Relaxed structures: Al2GaP3

In Al2GaP3, one Al atom in 8 (site 2 of 2) was replaced by Si, Sn or Pb. All runs used one cell of 24 atoms, in which the atoms and the lattice relaxed.

Si substituting for Al (site 2 of 2) in Al2GaP3 (P3m1), 1 in 8, spin-polarized, relaxed in PBE (VASP):
{"group": "P3m1", "cell": {"a": 7.778, "c": 9.453}, "sites": [["Al", "1c", "2/3", "1/3", 0.9966], ["Al", "3d", 0.1654, 0.3308, 0.0007], ["Al", "3d", 0.5011, 0.0022, 0.3335], ["Ga", "1b", "1/3", "2/3", 0.6712], ["Ga", "3d", 0.3348, 0.1674, 0.6636], ["P", "1a", 0, 0, 0.575], ["P", "1b", "1/3", "2/3", 0.9246], ["P", "1c", "2/3", "1/3", 0.2486], ["P", "3d", 0.0015, 0.5007, 0.5832], ["P", "3d", 0.1636, 0.3273, 0.2541], ["P", "3d", 0.3318, 0.1659, 0.9157], ["Si", "1a", 0, 0, 0.3318]]}

Sn substituting for Al (site 2 of 2) in Al2GaP3 (P3m1), 1 in 8, spin-polarized, relaxed in PBE (VASP):
{"group": "P3m1", "cell": {"a": 7.853, "c": 9.574}, "sites": [["Al", "1c", "2/3", "1/3", 0.0017], ["Al", "3d", 0.168, 0.336, 0.9945], ["Al", "3d", 0.5018, 0.0036, 0.3352], ["Ga", "1b", "1/3", "2/3", 0.6636], ["Ga", "3d", 0.3386, 0.1693, 0.6696], ["P", "1a", 0, 0, 0.6003], ["P", "1b", "1/3", "2/3", 0.9123], ["P", "1c", "2/3", "1/3", 0.2509], ["P", "3d", 0.1775, 0.3549, 0.2441], ["P", "3d", 0.3347, 0.1674, 0.9195], ["P", "3d", 0.5002, 0.0004, 0.5832], ["Sn", "1a", 0, 0, 0.3329]]}

Pb substituting for Al (site 2 of 2) in Al2GaP3 (P3m1), 1 in 8, spin-polarized, relaxed in PBE (VASP):
{"group": "P3m1", "cell": {"a": 7.869, "c": 9.671}, "sites": [["Al", "1c", "2/3", "1/3", 0.0064], ["Al", "3d", 0.1693, 0.3386, 0.9933], ["Al", "3d", 0.5006, 0.0011, 0.3333], ["Ga", "1b", "1/3", "2/3", 0.6601], ["Ga", "3d", 0.3395, 0.1697, 0.6734], ["P", "1a", 0, 0, 0.6151], ["P", "1b", "1/3", "2/3", 0.9055], ["P", "1c", "2/3", "1/3", 0.2534], ["P", "3d", 0.1828, 0.3656, 0.2384], ["P", "3d", 0.337, 0.1685, 0.9215], ["P", "3d", 0.5007, 0.0015, 0.5813], ["Pb", "1a", 0, 0, 0.3356]]}
